Trigonal CdTiPAs from first principles

The starting structure is that of In2PAs (R3m), with In replaced by equal parts of Cd and Ti in one ordered arrangement.

How was it computed?
VASP relaxed the cell in PBEsol, with PBE PAW potentials (P, Ti_sv, As, Cd), a 520 eV cutoff, Gaussian smearing of 0.02 eV. A copy was also relaxed with the machine-learned potential PET-OMat-S.

Computing times, on virtual CPUs of a shared server
Method | k-points | One run
PBEsol (VASP) | 7×7×7 | not given
rSCAN (GPAW) | 7×7×7 | 8.6 min on 4 CPUs
PET-OMat-S | n/a | 1 s on 1 CPU
One run is the wall time to compute the 4-atom cell from scratch, at fixed geometry with those k-points, plus any analysis of its bands, orbitals and charges, which differs between methods.

The formation energy's elemental references include orthorhombic P.

What does the calculation predict?
Property | Method and value
Formation energy (eV/atom) | PBEsol gives −0.157, PET-OMat-S gives −0.220
Bulk modulus (GPa) | PBEsol gives 62, PET-OMat-S gives 53
Shear modulus (GPa) | PBEsol gives 9, PET-OMat-S gives 9

What is known of its stability?
At 0 K, PBEsol finds no imaginary vibration at the zone centre.

Where are the atoms?
Trigonal, R3m (No. 160, hexagonal axes), with a = 4.206 Å, c = 18.953 Å
P 3a (0, 0, 0.3786)
Ti 3a (0, 0, 0.4980)
As 3a (0, 0, 0.8648)
Cd 3a (0, 0, 0.0085)

Ti has 3 As at 2.51 and 1 P at 2.26 Å; Cd has 1 As at 2.72 and 3 P at 2.53 Å.